Relaxed structures: InScO3

Films of InScO3 with (10-10) faces were cut to different thicknesses. Each has the bulk's composition, and bare surfaces. The in-plane lattice was held at the bulk's, and all atoms relaxed.

The (10-10) surface of InScO3 (P63/mmc), 6.0 Å film, relaxed in PBE (VASP):
20
Lattice="3.4662 0 0 0 12.719 0 0 0 18.003" pbc="T T F"
O 0 1.206 6.613
O 0 5.154 6.613
O 1.733 9.539 6.995
Sc 0 3.18 7.063
In 1.733 0.241 7.594
In 1.733 6.118 7.594
Sc 0 9.539 7.843
O 1.733 3.18 8.016
O 0 7.334 8.296
O 0 11.744 8.296
O 1.733 0.975 9.707
O 1.733 5.385 9.707
O 0 9.539 9.987
Sc 1.733 3.18 10.16
In 0 6.601 10.409
In 0 12.478 10.409
Sc 1.733 9.539 10.94
O 0 3.18 11.008
O 1.733 7.565 11.39
O 1.733 11.513 11.39

The (10-10) surface of InScO3 (P63/mmc), 9.0 Å film, relaxed in PBE (VASP):
30
Lattice="3.4662 0 0 0 12.719 0 0 0 21.0049" pbc="T T F"
O 0 1.159 6.571
O 0 5.201 6.571
Sc 0 3.18 6.824
O 1.733 9.539 7.19
In 1.733 0.178 7.587
In 1.733 6.182 7.587
O 1.733 3.18 7.791
Sc 0 9.539 8.055
O 0 7.299 8.404
O 0 11.779 8.404
O 1.733 1.082 9.611
O 1.733 5.277 9.611
Sc 1.733 3.18 9.874
O 0 9.539 10.171
In 0 0 10.502
In 0 6.359 10.502
O 0 3.18 10.833
Sc 1.733 9.539 11.131
O 1.733 7.442 11.394
O 1.733 11.637 11.394
O 0 0.94 12.601
O 0 5.42 12.601
Sc 0 3.18 12.95
O 1.733 9.539 13.214
In 1.733 6.537 13.418
In 1.733 12.541 13.418
O 1.733 3.18 13.814
Sc 0 9.539 14.181
O 0 7.518 14.434
O 0 11.56 14.434

The (10-10) surface of InScO3 (P63/mmc), 12.0 Å film, relaxed in PBE (VASP):
40
Lattice="3.4662 0 0 0 12.719 0 0 0 24.0067" pbc="T T F"
O 0 1.145 6.563
O 0 5.214 6.563
Sc 0 3.18 6.731
O 1.733 9.539 7.256
In 1.733 0.16 7.592
In 1.733 6.199 7.592
O 1.733 3.18 7.695
Sc 0 9.539 8.127
O 0 7.306 8.423
O 0 11.773 8.423
O 1.733 1.079 9.596
O 1.733 5.281 9.596
Sc 1.733 3.18 9.751
O 0 9.539 10.255
In 0 6.384 10.519
In 0 12.695 10.519
O 0 3.18 10.719
Sc 1.733 9.539 11.239
O 1.733 7.404 11.467
O 1.733 11.674 11.467
O 0 1.045 12.54
O 0 5.315 12.54
Sc 0 3.18 12.768
O 1.733 9.539 13.287
In 1.733 0.024 13.488
In 1.733 6.335 13.488
O 1.733 3.18 13.751
Sc 0 9.539 14.256
O 0 7.438 14.411
O 0 11.64 14.411
O 1.733 0.946 15.584
O 1.733 5.413 15.584
Sc 1.733 3.18 15.88
O 0 9.539 16.311
In 0 6.52 16.415
In 0 12.559 16.415
O 0 3.18 16.751
Sc 1.733 9.539 17.276
O 1.733 7.505 17.444
O 1.733 11.574 17.444
